Relaxed structures: In2PAs

In In2PAs, one In atom in 14 (next to 1 As and 3 P) was replaced by Mg, Ge or Sn. All runs used one cell of 28 atoms, in which the atoms and the lattice relaxed.

Mg substituting for In (next to 1 As and 3 P) in In2PAs (R3m), 1 in 14, relaxed in PBEsol (VASP):
{"group": "R3", "cell": {"a": 11.151, "c": 20.749}, "sites": [["As", "3a", 0, 0, 0.0036], ["As", "9b", 0.0495, 0.8105, 0.6679], ["As", "9b", 0.1433, 0.4291, 0.0004], ["In", "3a", 0, 0, 0.6219], ["In", "9b", 0.0456, 0.8064, 0.7953], ["In", "9b", 0.0481, 0.808, 0.2873], ["In", "9b", 0.1444, 0.4273, 0.128], ["In", "9b", 0.1452, 0.4327, 0.6216], ["Mg", "3a", 0, 0, 0.1296], ["P", "3a", 0, 0, 0.4994], ["P", "9b", 0.0473, 0.8103, 0.1657], ["P", "9b", 0.141, 0.4286, 0.4991]]}

Ge substituting for In (next to 1 As and 3 P) in In2PAs (R3m), 1 in 14, relaxed in PBEsol (VASP):
{"group": "R3", "cell": {"a": 11.165, "c": 20.726}, "sites": [["As", "3a", 0, 0, 0.9934], ["As", "9b", 0.0476, 0.239, 0.6656], ["As", "9b", 0.1404, 0.7113, 0.0007], ["Ge", "3a", 0, 0, 0.8724], ["In", "3a", 0, 0, 0.3783], ["In", "9b", 0.0475, 0.2404, 0.5386], ["In", "9b", 0.0488, 0.2381, 0.043], ["In", "9b", 0.1446, 0.7185, 0.8736], ["In", "9b", 0.1458, 0.7132, 0.3785], ["P", "3a", 0, 0, 0.5009], ["P", "9b", 0.0508, 0.2373, 0.166], ["P", "9b", 0.1526, 0.7114, 0.5023]]}

Sn substituting for In (next to 1 As and 3 P) in In2PAs (R3m), 1 in 14, relaxed in PBEsol (VASP):
{"group": "R3", "cell": {"a": 11.204, "c": 20.914}, "sites": [["As", "3a", 0, 0, 0.9994], ["As", "9b", 0.0463, 0.8089, 0.667], ["As", "9b", 0.1424, 0.428, 0.0008], ["In", "3a", 0, 0, 0.622], ["In", "9b", 0.0473, 0.8106, 0.2897], ["In", "9b", 0.0494, 0.812, 0.7933], ["In", "9b", 0.1416, 0.4258, 0.6222], ["In", "9b", 0.1416, 0.4297, 0.1269], ["P", "3a", 0, 0, 0.5], ["P", "9b", 0.0478, 0.8096, 0.1671], ["P", "9b", 0.1447, 0.4286, 0.5003], ["Sn", "3a", 0, 0, 0.1265]]}
